Relaxed structures: Al3P2As

Films of Al3P2As with (11-20) faces were cut to different thicknesses. Each has the bulk's composition, and bare surfaces. Indices refer to the conventional cell of the ordered crystal (P3m1). On the cubic axes of the simpler crystal in which P and As aren't told apart, (11-20) is of the type {110}. The in-plane lattice was held at the bulk's, and all atoms relaxed.

The (11-20) surface of Al3P2As (P3m1), 3.9 Å film, relaxed in PBEsol (GPAW):
12
Lattice="9.6034 0 0 0 6.7909 0 0 0 14.9588" pbc="T T F"
As 8.67 1.332 6.182
P 2.274 3.603 6.355
P 5.456 5.826 6.355
Al 6.516 0.915 7.242
Al 0.155 3.227 7.257
Al 3.338 5.47 7.261
Al 3.338 2.074 7.698
Al 6.516 4.31 7.717
Al 0.155 6.623 7.702
P 2.274 0.208 8.603
P 5.456 2.431 8.604
As 8.67 4.728 8.777

The (11-20) surface of Al3P2As (P3m1), 5.9 Å film, relaxed in PBEsol (GPAW):
18
Lattice="9.6034 0 0 0 6.7909 0 0 0 16.9176" pbc="T T F"
As 8.818 1.091 6.2
P 2.441 3.401 6.347
P 5.564 5.667 6.345
Al 0.175 3.218 6.85
Al 6.489 0.949 6.89
Al 3.315 5.487 6.907
P 2.294 0.175 8.459
Al 9.497 0.239 8.459
P 5.485 2.417 8.459
Al 3.083 2.452 8.459
Al 6.193 4.721 8.459
As 8.677 4.698 8.459
Al 6.489 0.949 10.028
Al 3.315 5.487 10.01
Al 0.175 3.218 10.068
P 2.441 3.401 10.571
P 5.564 5.667 10.573
As 8.818 1.091 10.718

The (11-20) surface of Al3P2As (P3m1), 7.8 Å film, relaxed in PBEsol (GPAW):
24
Lattice="9.6034 0 0 0 6.7909 0 0 0 18.8764" pbc="T T F"
As 8.809 1.099 6.148
P 2.436 3.404 6.342
P 5.574 5.661 6.347
Al 6.537 0.893 7.016
Al 0.2 3.159 6.951
Al 3.362 5.434 7.03
Al 9.567 0.146 8.29
Al 3.119 2.381 8.354
Al 6.258 4.638 8.356
P 2.338 0.124 8.52
P 5.503 2.37 8.516
As 8.719 4.645 8.518
As 8.719 1.25 10.359
P 2.338 3.519 10.356
P 5.503 5.765 10.36
Al 6.258 1.243 10.52
Al 3.119 5.777 10.522
Al 9.567 3.542 10.587
Al 3.362 2.039 11.846
Al 6.537 4.288 11.861
Al 0.2 6.554 11.925
P 2.436 0.009 12.535
P 5.574 2.266 12.529
As 8.809 4.494 12.728

The (11-20) surface of Al3P2As (P3m1), 9.8 Å film, relaxed in PBEsol (GPAW):
30
Lattice="9.6034 0 0 0 6.7909 0 0 0 20.8352" pbc="T T F"
As 8.833 1.055 6.16
P 2.468 3.37 6.365
P 5.594 5.634 6.375
Al 0.219 3.131 6.904
Al 6.554 0.874 6.993
Al 3.375 5.414 7.014
Al 9.569 0.131 8.331
Al 3.135 2.37 8.403
Al 6.262 4.63 8.409
As 8.722 4.633 8.43
P 2.338 0.12 8.479
P 5.515 2.363 8.477
Al 6.282 1.212 10.418
As 8.756 1.19 10.418
Al 0.009 3.492 10.418
P 2.395 3.463 10.418
Al 3.124 5.749 10.418
P 5.518 5.725 10.418
P 2.338 0.12 12.356
Al 3.135 2.37 12.432
P 5.515 2.363 12.359
Al 6.262 4.63 12.426
As 8.722 4.633 12.405
Al 9.569 0.131 12.504
Al 6.554 0.874 13.842
Al 3.375 5.414 13.821
Al 0.219 3.131 13.931
P 2.468 3.37 14.47
P 5.594 5.634 14.461
As 8.833 1.055 14.675
